Relaxed structures: Zr4P3S

In Zr4P3S, one Zr atom in 16 (next to 6 P) was replaced by Nb, Hf or Ta. All runs used one cell of 32 atoms, in which the atoms and the lattice relaxed.

Zr4P3S (R-3m), relaxed in optPBE-vdW (VASP):
{"group": "R-3m", "cell": {"a": 3.749, "c": 37.077}, "sites": [["P", "3a", 0, 0, 0], ["P", "6c", 0, 0, 0.2504], ["S", "3b", 0, 0, 0.5], ["Zr", "6c", 0, 0, 0.1207], ["Zr", "6c", 0, 0, 0.3769]]}

Zr4P3S (R-3m), relaxed in HSE06 (our DFT code):
{"group": "R-3m", "cell": {"a": 3.711, "c": 36.687}, "sites": [["P", "3a", 0, 0, 0], ["P", "6c", 0, 0, 0.2504], ["S", "3b", 0, 0, 0.5], ["Zr", "6c", 0, 0, 0.1206], ["Zr", "6c", 0, 0, 0.3772]]}

Nb substituting for Zr (next to 6 P) in Zr4P3S (R-3m), 1 in 16, relaxed in r2SCAN (our DFT code) (doubtful: the cells may differ in a second way, such as a distortion that only some of them made, so their differences needn't come from the stated change):
{"group": "R3m", "cell": {"a": 7.454, "c": 36.79}, "sites": [["Nb", "3a", 0, 0, 0.118], ["P", "3a", 0, 0, 0.248], ["P", "3a", 0, 0, 0.5007], ["P", "3a", 0, 0, 0.7496], ["P", "9b", 0.1679, 0.3358, 0.0847], ["P", "9b", 0.1687, 0.3375, 0.5834], ["P", "9b", 0.1715, 0.3431, 0.8321], ["S", "3a", 0, 0, 0.9991], ["S", "9b", 0.1683, 0.3366, 0.3341], ["Zr", "3a", 0, 0, 0.38], ["Zr", "3a", 0, 0, 0.62], ["Zr", "3a", 0, 0, 0.8765], ["Zr", "9b", 0.001, 0.5005, 0.1238], ["Zr", "9b", 0.0033, 0.5017, 0.877], ["Zr", "9b", 0.1739, 0.3478, 0.7136], ["Zr", "9b", 0.1749, 0.3497, 0.9541]]}

Nb substituting for Zr (next to 6 P) in Zr4P3S (R-3m), 1 in 16, relaxed in PBEsol (our DFT code) (doubtful: the cells may differ in a second way, such as a distortion that only some of them made, so their differences needn't come from the stated change):
{"group": "R3m", "cell": {"a": 7.373, "c": 36.307}, "sites": [["Nb", "3a", 0, 0, 0.8814], ["P", "3a", 0, 0, 0.2506], ["P", "3a", 0, 0, 0.4994], ["P", "3a", 0, 0, 0.7516], ["P", "9b", 0.0022, 0.5011, 0.2488], ["P", "9b", 0.0045, 0.5023, 0.7499], ["P", "9b", 0.0111, 0.5055, 0.5012], ["S", "3a", 0, 0, 0.0013], ["S", "9b", 0.0043, 0.5021, 0.9992], ["Zr", "3a", 0, 0, 0.1239], ["Zr", "3a", 0, 0, 0.3793], ["Zr", "3a", 0, 0, 0.621], ["Zr", "9b", 0.0135, 0.5068, 0.6207], ["Zr", "9b", 0.0138, 0.5069, 0.3783], ["Zr", "9b", 0.1669, 0.3339, 0.2095], ["Zr", "9b", 0.1674, 0.3348, 0.4563]]}

Nb substituting for Zr (next to 6 P) in Zr4P3S (R-3m), 1 in 16, relaxed in optPBE-vdW (VASP) (doubtful: the cells may differ in a second way, such as a distortion that only some of them made, so their differences needn't come from the stated change):
{"group": "R3m", "cell": {"a": 7.488, "c": 36.962}, "sites": [["Nb", "3a", 0, 0, 0.6182], ["P", "3a", 0, 0, 0.0007], ["P", "3a", 0, 0, 0.2495], ["P", "3a", 0, 0, 0.7478], ["P", "9b", 0.1681, 0.3362, 0.5847], ["P", "9b", 0.169, 0.338, 0.0834], ["P", "9b", 0.1718, 0.3437, 0.3321], ["S", "3a", 0, 0, 0.4988], ["S", "9b", 0.1686, 0.3373, 0.8342], ["Zr", "3a", 0, 0, 0.1199], ["Zr", "3a", 0, 0, 0.3762], ["Zr", "3a", 0, 0, 0.8798], ["Zr", "9b", 0.0006, 0.5003, 0.6239], ["Zr", "9b", 0.0023, 0.5012, 0.377], ["Zr", "9b", 0.1741, 0.3481, 0.2136], ["Zr", "9b", 0.175, 0.3501, 0.4542]]}

Nb substituting for Zr (next to 6 P) in Zr4P3S (R-3m), 1 in 16, relaxed in HSE06 (our DFT code) (doubtful: the cells may differ in a second way, such as a distortion that only some of them made, so their differences needn't come from the stated change):
{"group": "R3m", "cell": {"a": 7.417, "c": 36.569}, "sites": [["Nb", "3a", 0, 0, 0.8829], ["P", "3a", 0, 0, 0.2506], ["P", "3a", 0, 0, 0.499], ["P", "3a", 0, 0, 0.7524], ["P", "9b", 0.0043, 0.5021, 0.2486], ["P", "9b", 0.0059, 0.5029, 0.7498], ["P", "9b", 0.012, 0.506, 0.5014], ["S", "3a", 0, 0, 0.0014], ["S", "9b", 0.0054, 0.5027, 0.999], ["Zr", "3a", 0, 0, 0.1239], ["Zr", "3a", 0, 0, 0.3803], ["Zr", "3a", 0, 0, 0.6203], ["Zr", "9b", 0.0175, 0.5088, 0.6196], ["Zr", "9b", 0.0207, 0.5103, 0.3792], ["Zr", "9b", 0.1676, 0.3352, 0.2095], ["Zr", "9b", 0.1684, 0.3368, 0.4561]]}

Hf substituting for Zr (next to 6 P) in Zr4P3S (R-3m), 1 in 16, relaxed in r2SCAN (our DFT code) (doubtful: the cells may differ in a second way, such as a distortion that only some of them made, so their differences needn't come from the stated change):
{"group": "R3m", "cell": {"a": 7.464, "c": 36.837}, "sites": [["Hf", "3a", 0, 0, 0.6231], ["P", "3a", 0, 0, 0.2521], ["P", "3a", 0, 0, 0.7507], ["P", "3a", 0, 0, 0.9993], ["P", "9b", 0.001, 0.5005, 0.7493], ["P", "9b", 0.005, 0.5025, 0.2499], ["P", "9b", 0.1688, 0.3376, 0.3332], ["S", "3a", 0, 0, 0.5016], ["S", "9b", 0.0042, 0.5021, 0.4996], ["Zr", "3a", 0, 0, 0.1212], ["Zr", "3a", 0, 0, 0.3763], ["Zr", "3a", 0, 0, 0.88], ["Zr", "9b", 0.0119, 0.5059, 0.1205], ["Zr", "9b", 0.0192, 0.5096, 0.879], ["Zr", "9b", 0.1686, 0.3373, 0.7105], ["Zr", "9b", 0.1689, 0.3378, 0.9564]]}

Hf substituting for Zr (next to 6 P) in Zr4P3S (R-3m), 1 in 16, relaxed in PBEsol (our DFT code) (doubtful: the cells may differ in a second way, such as a distortion that only some of them made, so their differences needn't come from the stated change):
{"group": "R3m", "cell": {"a": 7.385, "c": 36.342}, "sites": [["Hf", "3a", 0, 0, 0.8768], ["P", "3a", 0, 0, 0.2482], ["P", "3a", 0, 0, 0.5005], ["P", "3a", 0, 0, 0.7491], ["P", "9b", 0.0038, 0.5019, 0.5001], ["P", "9b", 0.1672, 0.3344, 0.0838], ["P", "9b", 0.169, 0.338, 0.5836], ["S", "3a", 0, 0, 0.9983], ["S", "9b", 0.1691, 0.3382, 0.3338], ["Zr", "3a", 0, 0, 0.1237], ["Zr", "3a", 0, 0, 0.3778], ["Zr", "3a", 0, 0, 0.6209], ["Zr", "9b", 0.0028, 0.5014, 0.1229], ["Zr", "9b", 0.0032, 0.5016, 0.8769], ["Zr", "9b", 0.1721, 0.3442, 0.7119], ["Zr", "9b", 0.1753, 0.3507, 0.9553]]}

Hf substituting for Zr (next to 6 P) in Zr4P3S (R-3m), 1 in 16, relaxed in optPBE-vdW (VASP) (doubtful: the cells may differ in a second way, such as a distortion that only some of them made, so their differences needn't come from the stated change):
{"group": "R3m", "cell": {"a": 7.498, "c": 37.014}, "sites": [["Hf", "3a", 0, 0, 0.1232], ["P", "3a", 0, 0, 0.2509], ["P", "3a", 0, 0, 0.4994], ["P", "3a", 0, 0, 0.7523], ["P", "9b", 0.0013, 0.5007, 0.2492], ["P", "9b", 0.0053, 0.5026, 0.7499], ["P", "9b", 0.1687, 0.3375, 0.8332], ["S", "3a", 0, 0, 0.0017], ["S", "9b", 0.0049, 0.5024, 0.9995], ["Zr", "3a", 0, 0, 0.3801], ["Zr", "3a", 0, 0, 0.6214], ["Zr", "3a", 0, 0, 0.8762], ["Zr", "9b", 0.0132, 0.5066, 0.6205], ["Zr", "9b", 0.0199, 0.5099, 0.3789], ["Zr", "9b", 0.1684, 0.3369, 0.4565], ["Zr", "9b", 0.1685, 0.337, 0.2104]]}

Hf substituting for Zr (next to 6 P) in Zr4P3S (R-3m), 1 in 16, relaxed in HSE06 (our DFT code) (doubtful: the cells may differ in a second way, such as a distortion that only some of them made, so their differences needn't come from the stated change):
{"group": "R3m", "cell": {"a": 7.427, "c": 36.619}, "sites": [["Hf", "3a", 0, 0, 0.8769], ["P", "3a", 0, 0, 0.2474], ["P", "3a", 0, 0, 0.5008], ["P", "3a", 0, 0, 0.7488], ["P", "9b", 0.0039, 0.5019, 0.4999], ["P", "9b", 0.1675, 0.3349, 0.0841], ["P", "9b", 0.1693, 0.3386, 0.5837], ["S", "3a", 0, 0, 0.9978], ["S", "9b", 0.1693, 0.3387, 0.334], ["Zr", "3a", 0, 0, 0.1235], ["Zr", "3a", 0, 0, 0.3786], ["Zr", "3a", 0, 0, 0.6201], ["Zr", "9b", 0.0048, 0.5024, 0.1226], ["Zr", "9b", 0.0052, 0.5026, 0.8771], ["Zr", "9b", 0.1749, 0.3498, 0.7129], ["Zr", "9b", 0.1785, 0.357, 0.9544]]}

Ta substituting for Zr (next to 6 P) in Zr4P3S (R-3m), 1 in 16, relaxed in r2SCAN (our DFT code) (doubtful):
{"group": "R3m", "cell": {"a": 7.45, "c": 36.778}, "sites": [["P", "3a", 0, 0, 0.0008], ["P", "3a", 0, 0, 0.2495], ["P", "3a", 0, 0, 0.748], ["P", "9b", 0.1671, 0.3343, 0.5849], ["P", "9b", 0.1689, 0.3379, 0.0833], ["P", "9b", 0.1729, 0.3457, 0.3318], ["S", "3a", 0, 0, 0.4989], ["S", "9b", 0.168, 0.336, 0.8342], ["Ta", "3a", 0, 0, 0.6183], ["Zr", "3a", 0, 0, 0.12], ["Zr", "3a", 0, 0, 0.3762], ["Zr", "3a", 0, 0, 0.8805], ["Zr", "9b", 0.0018, 0.5009, 0.6237], ["Zr", "9b", 0.0031, 0.5015, 0.3771], ["Zr", "9b", 0.1742, 0.3483, 0.2136], ["Zr", "9b", 0.1749, 0.3498, 0.454]]}

Ta substituting for Zr (next to 6 P) in Zr4P3S (R-3m), 1 in 16, relaxed in PBEsol (our DFT code) (doubtful: the cells may differ in a second way, such as a distortion that only some of them made, so their differences needn't come from the stated change):
{"group": "R3m", "cell": {"a": 7.369, "c": 36.313}, "sites": [["P", "3a", 0, 0, 0.0006], ["P", "3a", 0, 0, 0.2493], ["P", "3a", 0, 0, 0.7486], ["P", "9b", 0.1672, 0.3344, 0.5847], ["P", "9b", 0.169, 0.3379, 0.0833], ["P", "9b", 0.1732, 0.3465, 0.3319], ["S", "3a", 0, 0, 0.4988], ["S", "9b", 0.1684, 0.3368, 0.8342], ["Ta", "3a", 0, 0, 0.619], ["Zr", "3a", 0, 0, 0.1207], ["Zr", "3a", 0, 0, 0.3758], ["Zr", "3a", 0, 0, 0.8794], ["Zr", "9b", 0.0007, 0.5003, 0.3772], ["Zr", "9b", 0.0007, 0.5003, 0.6237], ["Zr", "9b", 0.1724, 0.3449, 0.4549], ["Zr", "9b", 0.1734, 0.3469, 0.2126]]}

Ta substituting for Zr (next to 6 P) in Zr4P3S (R-3m), 1 in 16, relaxed in optPBE-vdW (VASP) (doubtful: the cells may differ in a second way, such as a distortion that only some of them made, so their differences needn't come from the stated change):
{"group": "R3m", "cell": {"a": 7.483, "c": 36.975}, "sites": [["P", "3a", 0, 0, 0.2478], ["P", "3a", 0, 0, 0.5007], ["P", "3a", 0, 0, 0.7494], ["P", "9b", 0.1675, 0.335, 0.0849], ["P", "9b", 0.1692, 0.3384, 0.5833], ["P", "9b", 0.1729, 0.3458, 0.8319], ["S", "3a", 0, 0, 0.9988], ["S", "9b", 0.1683, 0.3366, 0.3342], ["Ta", "3a", 0, 0, 0.1186], ["Zr", "3a", 0, 0, 0.3802], ["Zr", "3a", 0, 0, 0.6199], ["Zr", "3a", 0, 0, 0.8759], ["Zr", "9b", 0.0009, 0.5005, 0.1238], ["Zr", "9b", 0.0018, 0.5009, 0.8771], ["Zr", "9b", 0.1742, 0.3485, 0.7135], ["Zr", "9b", 0.1749, 0.3498, 0.9541]]}

Ta substituting for Zr (next to 6 P) in Zr4P3S (R-3m), 1 in 16, relaxed in HSE06 (our DFT code) (doubtful: the cells may differ in a second way, such as a distortion that only some of them made, so their differences needn't come from the stated change):
{"group": "R3m", "cell": {"a": 7.412, "c": 36.57}, "sites": [["P", "3a", 0, 0, 0.2506], ["P", "3a", 0, 0, 0.499], ["P", "3a", 0, 0, 0.7526], ["P", "9b", 0.0031, 0.5015, 0.2485], ["P", "9b", 0.0064, 0.5032, 0.7498], ["P", "9b", 0.0138, 0.5069, 0.5016], ["S", "3a", 0, 0, 0.0015], ["S", "9b", 0.0049, 0.5024, 0.999], ["Ta", "3a", 0, 0, 0.8825], ["Zr", "3a", 0, 0, 0.1241], ["Zr", "3a", 0, 0, 0.3803], ["Zr", "3a", 0, 0, 0.6199], ["Zr", "9b", 0.0173, 0.5086, 0.6196], ["Zr", "9b", 0.0214, 0.5107, 0.3792], ["Zr", "9b", 0.1679, 0.3358, 0.2097], ["Zr", "9b", 0.1683, 0.3367, 0.4559]]}
